Orthorhombic Pt2GeNi from first principles

This crystal was derived from Pt2GeSi (Pmn21; itself made from PtSi by substitution) by replacing Si by Ni.

How was it computed?
We optimised the atoms and lattice with plane-wave PBE in VASP, keeping the symmetry. For comparison we relaxed it with the machine-learned potential PET-OMat-S.

Computing times, on virtual CPUs of a shared server
Method | k-points | One run
PBE (VASP) | 11×7×7 | 3.2 min on 2 CPUs
r2SCAN+rVV10 (VASP) | 11×7×7 | 5.9 min on 4 CPUs
PET-OMat-S | n/a | under 1 s on 1 CPU
One run is the wall time to compute the 8-atom cell from scratch, at fixed geometry with those k-points, plus any analysis of its bands, orbitals and charges, which differs between methods.

The density of states is a broadened average over interpolated bands, and can be 20% or more from the value at the Fermi level itself. The properties listed below are for a state with no moment on Ni.

Where are the atoms?
The crystal is orthorhombic (Pmn21). Its primitive cell in extended XYZ format, in Å:
8
Lattice="3.5215 0 0 0 5.3885 0 0 0 6.4437" pbc="T T T"
Ni 0 2.123 0.42
Ni 1.761 3.266 3.642
Ge 1.761 0.592 6.016
Ge 0 4.796 2.794
Pt 1.761 1.248 2.088
Pt 0 1.452 4.363
Pt 1.761 3.937 1.142
Pt 0 4.14 5.31

What does the calculation predict?
Property | PBE | PET-OMat-S
Formation energy (eV/atom) | −0.190 | −0.197
Volume per atom (Å³) | 15.28 | 15.23
Bulk modulus (GPa) | n/a | 172
Density of states at E_F (states/eV per atom) | 0.75 | n/a

It has no band gap in PBE, and the states at the Fermi level are mainly Ni d and Pt d. Local-orbital LDA in the program SIESTA has no result, as its relaxation didn't settle in 14 steps.

What is known of its stability?
At 0 K, PET-OMat-S finds no imaginary vibration in a supercell of 64 atoms.